Trigonal Cd2Zn3SeTe4 from first principles

The starting structure is that of ZnTe (F-43m), with 1/5 of the Te replaced by Se and 2/5 of the Zn replaced by Cd in one ordered arrangement.

How was it computed?
Structure relaxed by PBEsol in the program VASP. Relaxed separately: the machine-learned potential MACE-MPA-0.

Computing times, on virtual CPUs of a shared Intel Xeon server
Method | k-points | One run
PBEsol (VASP) | 7×7×7 | 3.5 min on 2 CPUs
MACE-MPA-0 | n/a | under 1 s on 1 CPU
One run is the wall time to compute the 10-atom cell from scratch, at fixed geometry with those k-points, plus any analysis of its bands, orbitals and charges, which differs between methods.

Spin-orbit coupling is left out of the properties listed below, though the crystal holds Te.

Where are the atoms?
data_Cd2Zn3SeTe4
_symmetry_space_group_name_H-M 'R3m'
_symmetry_Int_Tables_number 160
_cell_length_a 4.35
_cell_length_b 4.35
_cell_length_c 53.489
_cell_angle_alpha 90
_cell_angle_beta 90
_cell_angle_gamma 120
loop_
_atom_site_label
_atom_site_fract_x
_atom_site_fract_y
_atom_site_fract_z
Zn1 0 0 0.3015
Zn2 0 0 0.098
Zn3 0 0 0.6998
Se1 0 0 0.5505
Cd1 0 0 0.8999
Cd2 0 0 0.5014
Te1 0 0 0.9524
Te2 0 0 0.147
Te3 0 0 0.7489
Te4 0 0 0.3507

Zn has 4 Te at 2.62 to 2.65 Å.

What is known of its stability?
At 0 K, MACE-MPA-0 finds no imaginary vibration in a supercell of 40 atoms.

What does the calculation predict?
Property | Method and value
Band gap (eV) | PBEsol gives 0.52
Formation energy (eV/atom) | PBEsol gives −0.415, MACE-MPA-0 gives −0.513
Volume per atom (Å³) | PBEsol gives 29.21, MACE-MPA-0 gives 31.20
Bulk modulus (GPa) | MACE-MPA-0 gives 42
Harmonic-mean electron mass (m_e) | PBEsol gives 0.069
Harmonic-mean hole mass (m_e) | PBEsol gives 0.21

In PBEsol the gap is direct; the valence edge is mainly Te p. mBJ in the program VASP has no result, as it failed a test of convergence.